Relaxed structures: Ca3Ag2

In Ca3Ag2, every Ag atom was replaced by Cu, Cd or Au. Each began in the structure of Ca3Ag2, and the atoms and the lattice relaxed within its symmetry.

Ca3Ag2 (P-3m1), relaxed in PBEsol (our DFT code):
{"group": "P-3m1", "cell": {"a": 5.142, "c": 6.268}, "sites": [["Ag", "2d", "1/3", "2/3", 0.846], ["Ca", "1a", 0, 0, 0], ["Ca", "2d", "1/3", "2/3", 0.3377]]}

Ca3Ag2 (P-3m1), relaxed in optPBE-vdW (VASP):
{"group": "P-3m1", "cell": {"a": 5.212, "c": 6.427}, "sites": [["Ag", "2d", "1/3", "2/3", 0.8334], ["Ca", "1a", 0, 0, 0], ["Ca", "2d", "1/3", "2/3", 0.3351]]}

Ca3Ag2 (P-3m1), relaxed in LDA (Quantum ESPRESSO):
{"group": "P-3m1", "cell": {"a": 5.028, "c": 6.163}, "sites": [["Ag", "2d", "1/3", "2/3", 0.8451], ["Ca", "1a", 0, 0, 0], ["Ca", "2d", "1/3", "2/3", 0.3378]]}

Ca3Ag2 (P-3m1), relaxed in r2SCAN+SOC (our DFT code):
{"group": "P-3m1", "cell": {"a": 5.195, "c": 6.361}, "sites": [["Ag", "2d", "1/3", "2/3", 0.8435], ["Ca", "1a", 0, 0, 0], ["Ca", "2d", "1/3", "2/3", 0.3369]]}

Ca3Cu2 (P-3m1), unstable to distortion according to a learned potential, relaxed in PBEsol (our DFT code):
{"group": "P-3m1", "cell": {"a": 4.951, "c": 6.058}, "sites": [["Ca", "1a", 0, 0, 0], ["Ca", "2d", "1/3", "2/3", 0.3349], ["Cu", "2d", "1/3", "2/3", 0.8498]]}

Ca3Cu2 (P-3m1), unstable to distortion according to a learned potential, relaxed in optPBE-vdW (VASP):
{"group": "P-3m1", "cell": {"a": 5.031, "c": 6.199}, "sites": [["Ca", "1a", 0, 0, 0], ["Ca", "2d", "1/3", "2/3", 0.3332], ["Cu", "2d", "1/3", "2/3", 0.837]]}

Ca3Cu2 (P-3m1), unstable to distortion according to a learned potential, relaxed in LDA (Quantum ESPRESSO):
{"group": "P-3m1", "cell": {"a": 4.829, "c": 5.942}, "sites": [["Ca", "1a", 0, 0, 0], ["Ca", "2d", "1/3", "2/3", 0.3353], ["Cu", "2d", "1/3", "2/3", 0.849]]}

Ca3Cu2 (P-3m1), unstable to distortion according to a learned potential, relaxed in r2SCAN+SOC (our DFT code):
{"group": "P-3m1", "cell": {"a": 5.012, "c": 6.128}, "sites": [["Ca", "1a", 0, 0, 0], ["Ca", "2d", "1/3", "2/3", 0.3342], ["Cu", "2d", "1/3", "2/3", 0.8483]]}

Ca3Cd2 (P-3m1), relaxed in PBEsol (our DFT code):
{"group": "P-3m1", "cell": {"a": 5.307, "c": 6.435}, "sites": [["Ca", "1a", 0, 0, 0], ["Ca", "2d", "1/3", "2/3", 0.3408], ["Cd", "2d", "1/3", "2/3", 0.8553]]}

Ca3Cd2 (P-3m1), relaxed in optPBE-vdW (VASP):
{"group": "P-3m1", "cell": {"a": 5.404, "c": 6.518}, "sites": [["Ca", "1a", 0, 0, 0], ["Ca", "2d", "1/3", "2/3", 0.3378], ["Cd", "2d", "1/3", "2/3", 0.8454]]}

Ca3Cd2 (P-3m1), relaxed in LDA (Quantum ESPRESSO):
{"group": "P-3m1", "cell": {"a": 5.181, "c": 6.321}, "sites": [["Ca", "1a", 0, 0, 0], ["Ca", "2d", "1/3", "2/3", 0.342], ["Cd", "2d", "1/3", "2/3", 0.8552]]}

Ca3Cd2 (P-3m1), relaxed in r2SCAN+SOC (our DFT code):
{"group": "P-3m1", "cell": {"a": 5.37, "c": 6.519}, "sites": [["Ca", "1a", 0, 0, 0], ["Ca", "2d", "1/3", "2/3", 0.3388], ["Cd", "2d", "1/3", "2/3", 0.8532]]}

Ca3Au2 (P-3m1), relaxed in PBEsol (our DFT code):
{"group": "P-3m1", "cell": {"a": 5.0, "c": 6.243}, "sites": [["Au", "2d", "1/3", "2/3", 0.8295], ["Ca", "1a", 0, 0, 0], ["Ca", "2d", "1/3", "2/3", 0.334]]}

Ca3Au2 (P-3m1), relaxed in optPBE-vdW (VASP):
{"group": "P-3m1", "cell": {"a": 5.051, "c": 6.47}, "sites": [["Au", "2d", "1/3", "2/3", 0.8155], ["Ca", "1a", 0, 0, 0], ["Ca", "2d", "1/3", "2/3", 0.3337]]}

Ca3Au2 (P-3m1), relaxed in LDA (Quantum ESPRESSO):
{"group": "P-3m1", "cell": {"a": 4.928, "c": 6.101}, "sites": [["Au", "2d", "1/3", "2/3", 0.8317], ["Ca", "1a", 0, 0, 0], ["Ca", "2d", "1/3", "2/3", 0.3344]]}

Ca3Au2 (P-3m1), relaxed in r2SCAN+SOC (our DFT code):
{"group": "P-3m1", "cell": {"a": 5.024, "c": 6.292}, "sites": [["Au", "2d", "1/3", "2/3", 0.8265], ["Ca", "1a", 0, 0, 0], ["Ca", "2d", "1/3", "2/3", 0.3329]]}

Ca3Cd2 (P-3m1), held on the lattice of Ca3Ag2, relaxed in r2SCAN (our DFT code):
{"group": "P-3m1", "cell": {"a": 5.201, "c": 6.358}, "sites": [["Ca", "1a", 0, 0, 0], ["Ca", "2d", "1/3", "2/3", 0.3441], ["Cd", "2d", "1/3", "2/3", 0.8564]]}

Ca3Cd2 (P-3m1), held on the lattice of Ca3Ag2, relaxed in PBEsol (our DFT code):
{"group": "P-3m1", "cell": {"a": 5.143, "c": 6.268}, "sites": [["Ca", "1a", 0, 0, 0], ["Ca", "2d", "1/3", "2/3", 0.3459], ["Cd", "2d", "1/3", "2/3", 0.8575]]}

Ca3Cd2 (P-3m1), held on the lattice of Ca3Ag2, relaxed in optPBE-vdW (VASP):
{"group": "P-3m1", "cell": {"a": 5.212, "c": 6.427}, "sites": [["Ca", "1a", 0, 0, 0], ["Ca", "2d", "1/3", "2/3", 0.3431], ["Cd", "2d", "1/3", "2/3", 0.8493]]}

Ca3Cd2 (P-3m1), held on the lattice of Ca3Ag2, relaxed in LDA (Quantum ESPRESSO):
{"group": "P-3m1", "cell": {"a": 5.028, "c": 6.163}, "sites": [["Ca", "1a", 0, 0, 0], ["Ca", "2d", "1/3", "2/3", 0.3473], ["Cd", "2d", "1/3", "2/3", 0.8573]]}

Ca3Cd2 (P-3m1), held on the lattice of Ca3Ag2, relaxed in r2SCAN+SOC (our DFT code):
{"group": "P-3m1", "cell": {"a": 5.195, "c": 6.361}, "sites": [["Ca", "1a", 0, 0, 0], ["Ca", "2d", "1/3", "2/3", 0.3443], ["Cd", "2d", "1/3", "2/3", 0.8563]]}
